Relaxed structures: ZnSc2SiO6

Hydrostatic pressure was applied to ZnSc2SiO6. The atoms and the lattice relaxed at each pressure.

ZnSc2SiO6 (I4/m), at 2 GPa, relaxed in LDA:
{"group": "I4/m", "cell": {"a": 5.094, "c": 7.131}, "sites": [["O", "4e", 0, 0, 0.2626], ["O", "8h", 0.1467, 0.6863, 0.5], ["Sc", "4d", 0, 0.5, 0.25], ["Si", "2b", 0, 0, 0.5], ["Zn", "2a", 0, 0, 0]]}

ZnSc2SiO6 (I4/m), at 4 GPa, relaxed in LDA:
{"group": "I4/m", "cell": {"a": 5.072, "c": 7.126}, "sites": [["O", "4e", 0, 0, 0.2627], ["O", "8h", 0.1473, 0.6862, 0.5], ["Sc", "4d", 0, 0.5, 0.25], ["Si", "2b", 0, 0, 0.5], ["Zn", "2a", 0, 0, 0]]}

ZnSc2SiO6 (I4/m), at 8 GPa, relaxed in LDA:
{"group": "I4/m", "cell": {"a": 5.033, "c": 7.115}, "sites": [["O", "4e", 0, 0, 0.2628], ["O", "8h", 0.1483, 0.6858, 0.5], ["Sc", "4d", 0, 0.5, 0.25], ["Si", "2b", 0, 0, 0.5], ["Zn", "2a", 0, 0, 0]]}
